Computed properties of Y2Ni2Cu2ZnCd (Pm)

Y2Ni2Cu2ZnCd was derived from YNiCuZn (R3m) by making a 1 + 1 superlattice of Zn and Cd (11-20) planes.

Method
Structure relaxed by r2SCAN in the program VASP. Relaxed separately: PBEsol (VASP) and the machine-learned potential SevenNet-0.

Computing times, on virtual CPUs of a shared Intel Xeon server
Method | k-points | One run
r2SCAN (VASP) | 10×8×6 | not given
r2SCAN (GPAW) | 10×8×6 | 8.6 min on 8 CPUs
PBEsol (VASP) | 10×8×6 | not given
TASK (VASP) | 10×8×6 | not given
SevenNet-0 | n/a | under 1 s on 1 CPU
One run is the wall time to compute the 8-atom cell from scratch, at fixed geometry with those k-points, plus any analysis of its bands, orbitals and charges, which differs between methods.

The properties listed below are for a state with no moment on Ni. The density of states is a broadened average over interpolated bands, and can be 20% or more from the value at the Fermi level itself. The k-mesh alone can make changes of about 3% in the density of states, so its trend here is hardly resolved.

Structure
The crystal is monoclinic (Pm). Its primitive cell in fractional coordinates:
a, b, c = 4.268, 5.059, 6.681 Å; α, β, γ = 101.86°, 90°, 90°
Ni 0 0.4201 0.8052
Ni 0.5 0.8968 0.275
Cu 0 0.5752 0.1977
Cu 0.5 0.1004 0.7236
Cd 0 0.0143 0.4929
Zn 0.5 0.5177 0.99
Y 0 0.9969 0.9985
Y 0.5 0.5077 0.5024

Stability
At 0 K, SevenNet-0 finds no imaginary vibration in a supercell of 64 atoms.

Properties
Method | Formation energy (eV/atom) | Volume per atom (Å³) | Bulk modulus (GPa) | Density of states within 0.4 eV of E_F (states/eV per atom)
r2SCAN | −0.252 | 17.65 | n/a | 0.56
PBEsol | −0.252 | 17.12 | n/a | 0.58
SevenNet-0 | −0.269 | 17.93 | 74 | n/a

It has no band gap in r2SCAN.